Computed properties of InAl4BAs6 (Cm)

InAl4BAs6 was modelled from InGa4BP6 (Cm; itself made from GaP by substitution) by replacing Ga by Al, then replacing P by As.

How was it computed?
The geometry is from r2SCAN (VASP, 520 eV cutoff) under symmetry constraints. Single-point runs followed with the hybrid HSE06 (VASP).

Computing times, on virtual CPUs of a shared Intel Xeon server
Method | k-points | One run
r2SCAN (VASP) | 6×4×6 | 3.3 min on 4 CPUs
r2SCAN+rVV10 (VASP) | 6×4×6 | 7.6 min on 2 CPUs
rMS-RPBEl (VASP) | 6×4×6 | 2.5 min on 4 CPUs
MN15 (VASP) | 4×2×4 | 3 min on 16 CPUs
HSE06 (VASP) | 4×2×4 | 2.7 min on 16 CPUs
One run is the wall time to compute the 12-atom cell from scratch, at fixed geometry with those k-points, plus any analysis of its bands, orbitals and charges, which differs between methods.

Optical values are for the mean permittivity over polarisations, from direct transitions, broadened by 0.1 eV or more, and lack excitons, local fields and phonons. They have a k-mesh of their own (8×6×8), which can leave them a few per cent off. For HSE06 they come from the transitions of r2SCAN, all moved by the difference between the direct gaps, which can jump by a few tenths of an eV where that gap changes its k-point or its bands. The onset of absorption is not the band gap. In tests on known crystals, it was typically 23% too low in PBEsol and 8% too low in r2SCAN, but 9% too high with the hybrid HSE06.

Where are the atoms?
data_InAl4BAs6
_symmetry_space_group_name_H-M 'Cm'
_symmetry_Int_Tables_number 8
_cell_length_a 20.666
_cell_length_b 3.964
_cell_length_c 6.895
_cell_angle_alpha 90
_cell_angle_beta 109.49
_cell_angle_gamma 90
loop_
_atom_site_label
_atom_site_fract_x
_atom_site_fract_y
_atom_site_fract_z
B1 0.1663 0 0.5099
As1 0.8699 0 0.8698
As2 0.3743 0 0.3688
As3 0.2042 0 0.8433
As4 0.0574 0 0.4078
As5 0.701 0 0.3924
As6 0.5452 0 0.8627
Al1 0.5036 0 0.4972
Al2 0.3289 0 0.991
Al3 0.8294 0 0.4962
Al4 0.6676 0 0.998
In1 0.0021 0 0.013

What does the calculation predict?
Band gap (eV): r2SCAN gives 0.55, HSE06 gives 0.97
Formation energy (eV/atom): r2SCAN gives −0.363
Volume per atom (Å³): r2SCAN gives 22.19
Onset of strong absorption (10 per μm), in eV: r2SCAN gives 2.55, HSE06 gives 2.86

In r2SCAN the gap is direct; the valence edge is mainly As p. MN15 typically makes a semiconductor's gap 1.1 eV too wide. The hybrid MN15 in the program VASP disagrees on the band gap, giving 2.41 eV. PBEsol in the program VASP disagrees on the formation energy, giving −0.194 eV/atom. The tight-binding model GFN1-xTB has no result, as it failed a test of convergence.

What is known of its stability?
At 0 K, the machine-learned potential PET-MAD-S 1.6 finds no imaginary vibration in a supercell of 48 atoms.